Cubic KLaSnRuO6 from first principles

This crystal was modelled from KLaHfTiO6 (F-43m) by replacing Ti by Ru, then replacing Hf by Sn.

How was it computed?
The geometry is from PBEsol (VASP, 520 eV cutoff) under symmetry constraints. Values from the machine-learned potential MACE-MPA-0 follow a separate relaxation.

Computing times, on virtual CPUs of a shared server
Method | k-points | One run
PBEsol (VASP) | 7×7×7 | 3.7 min on 2 CPUs
r2SCAN (VASP) | 7×7×7 | 6.2 min on 2 CPUs
MACE-MPA-0 | n/a | under 1 s on 1 CPU
One run is the wall time to compute the 10-atom cell from scratch, at fixed geometry with those k-points, plus any analysis of its bands, orbitals and charges, which differs between methods.

A machine-learned potential finds that this structure, once disturbed, distorts and gains at least 61 meV per atom. The density of states is a broadened average over interpolated bands, and can be 20% or more from the value at the Fermi level itself. PBEsol often misses the gap of magnetic compounds like this one. Bulk KLaSnRuO6 was computed with parallel spins. At its relaxed geometry under PBEsol, one antiparallel start ends about 20 meV per magnetic atom higher, and no other order was tried.

Where are the atoms?
data_KLaSnRuO6
_symmetry_space_group_name_H-M 'F-43m'
_symmetry_Int_Tables_number 216
_cell_length_a 7.96
_cell_length_b 7.96
_cell_length_c 7.96
_cell_angle_alpha 90
_cell_angle_beta 90
_cell_angle_gamma 90
loop_
_atom_site_label
_atom_site_fract_x
_atom_site_fract_y
_atom_site_fract_z
O1 0 0 0.2536
K1 0.25 0.25 0.25
Ru1 0 0 0.5
La1 0.25 0.25 0.75
Sn1 0 0 0

What does the calculation predict?
Method | Formation energy (eV/atom) | Spin moment per atom (μB) | Volume per atom (Å³) | Density of states at E_F (states/eV per atom)
PBEsol | −1.891 | 0.20 | 12.61 | 0.41
MACE-MPA-0 | −1.923 | n/a | 13.17 | n/a

It has no band gap in PBEsol, and the states at the Fermi level are mainly Ru d and O p.

What is known of its stability?
At 0 K, MACE-MPA-0 finds it unstable, with imaginary vibration at the zone centre (down to 227i cm⁻¹).